Relaxed structures: TaAuAl

In TaAuAl, every Au atom was replaced by Cu, Zn or Ag. Each began in the structure of TaAuAl, and the atoms and the lattice relaxed within its symmetry.

TaAuAl (P4/nmm), relaxed in optB86b-vdW (VASP):
{"group": "P4/nmm", "origin": 2, "cell": {"a": 3.42, "c": 8.773}, "sites": [["Al", "2c", 0.25, 0.25, 0.2582], ["Au", "2c", 0.25, 0.25, 0.6036], ["Ta", "2c", 0.25, 0.25, 0.9285]]}

TaCuAl (P4/nmm), unstable to distortion according to a learned potential, relaxed in PBEsol (our DFT code):
{"group": "P4/nmm", "origin": 2, "cell": {"a": 3.29, "c": 8.385}, "sites": [["Al", "2c", 0.25, 0.25, 0.2741], ["Cu", "2c", 0.25, 0.25, 0.582], ["Ta", "2c", 0.25, 0.25, 0.9192]]}

TaCuAl (P4/nmm), unstable to distortion according to a learned potential, relaxed in optB86b-vdW (VASP):
{"group": "P4/nmm", "origin": 2, "cell": {"a": 3.317, "c": 8.418}, "sites": [["Al", "2c", 0.25, 0.25, 0.2732], ["Cu", "2c", 0.25, 0.25, 0.5828], ["Ta", "2c", 0.25, 0.25, 0.9192]]}

TaCuAl (P4/nmm), unstable to distortion according to a learned potential, relaxed in r2SCAN+SOC (our DFT code):
{"group": "P4/nmm", "origin": 2, "cell": {"a": 3.294, "c": 8.457}, "sites": [["Al", "2c", 0.25, 0.25, 0.2739], ["Cu", "2c", 0.25, 0.25, 0.5818], ["Ta", "2c", 0.25, 0.25, 0.9184]]}

TaZnAl (P4/nmm), relaxed in PBEsol (our DFT code):
{"group": "P4/nmm", "origin": 2, "cell": {"a": 3.408, "c": 8.361}, "sites": [["Al", "2c", 0.25, 0.25, 0.2609], ["Ta", "2c", 0.25, 0.25, 0.9209], ["Zn", "2c", 0.25, 0.25, 0.5836]]}

TaZnAl (P4/nmm), relaxed in optB86b-vdW (VASP):
{"group": "P4/nmm", "origin": 2, "cell": {"a": 3.438, "c": 8.389}, "sites": [["Al", "2c", 0.25, 0.25, 0.2605], ["Ta", "2c", 0.25, 0.25, 0.921], ["Zn", "2c", 0.25, 0.25, 0.5841]]}

TaZnAl (P4/nmm), relaxed in r2SCAN+SOC (our DFT code):
{"group": "P4/nmm", "origin": 2, "cell": {"a": 3.421, "c": 8.395}, "sites": [["Al", "2c", 0.25, 0.25, 0.2606], ["Ta", "2c", 0.25, 0.25, 0.9204], ["Zn", "2c", 0.25, 0.25, 0.5832]]}

TaAgAl (P4/nmm), relaxed in PBEsol (our DFT code):
{"group": "P4/nmm", "origin": 2, "cell": {"a": 3.358, "c": 8.923}, "sites": [["Ag", "2c", 0.25, 0.25, 0.594], ["Al", "2c", 0.25, 0.25, 0.251], ["Ta", "2c", 0.25, 0.25, 0.927]]}

TaAgAl (P4/nmm), relaxed in optB86b-vdW (VASP):
{"group": "P4/nmm", "origin": 2, "cell": {"a": 3.38, "c": 8.976}, "sites": [["Ag", "2c", 0.25, 0.25, 0.5946], ["Al", "2c", 0.25, 0.25, 0.2499], ["Ta", "2c", 0.25, 0.25, 0.9269]]}

TaAgAl (P4/nmm), relaxed in r2SCAN+SOC (our DFT code):
{"group": "P4/nmm", "origin": 2, "cell": {"a": 3.366, "c": 9.043}, "sites": [["Ag", "2c", 0.25, 0.25, 0.5946], ["Al", "2c", 0.25, 0.25, 0.2475], ["Ta", "2c", 0.25, 0.25, 0.9263]]}

TaZnAl (P4/nmm), held on the lattice of TaAuAl, relaxed in r2SCAN (our DFT code):
{"group": "P4/nmm", "origin": 2, "cell": {"a": 3.414, "c": 8.781}, "sites": [["Al", "2c", 0.25, 0.25, 0.2561], ["Ta", "2c", 0.25, 0.25, 0.9216], ["Zn", "2c", 0.25, 0.25, 0.5848]]}

TaZnAl (P4/nmm), held on the lattice of TaAuAl, relaxed in PBEsol (our DFT code):
{"group": "P4/nmm", "origin": 2, "cell": {"a": 3.398, "c": 8.718}, "sites": [["Al", "2c", 0.25, 0.25, 0.2566], ["Ta", "2c", 0.25, 0.25, 0.9217], ["Zn", "2c", 0.25, 0.25, 0.5848]]}

TaZnAl (P4/nmm), held on the lattice of TaAuAl, relaxed in optB86b-vdW (VASP):
{"group": "P4/nmm", "origin": 2, "cell": {"a": 3.42, "c": 8.774}, "sites": [["Al", "2c", 0.25, 0.25, 0.2557], ["Ta", "2c", 0.25, 0.25, 0.9217], ["Zn", "2c", 0.25, 0.25, 0.5854]]}

TaZnAl (P4/nmm), held on the lattice of TaAuAl, relaxed in r2SCAN+SOC (our DFT code):
{"group": "P4/nmm", "origin": 2, "cell": {"a": 3.416, "c": 8.73}, "sites": [["Al", "2c", 0.25, 0.25, 0.2565], ["Ta", "2c", 0.25, 0.25, 0.9211], ["Zn", "2c", 0.25, 0.25, 0.5844]]}
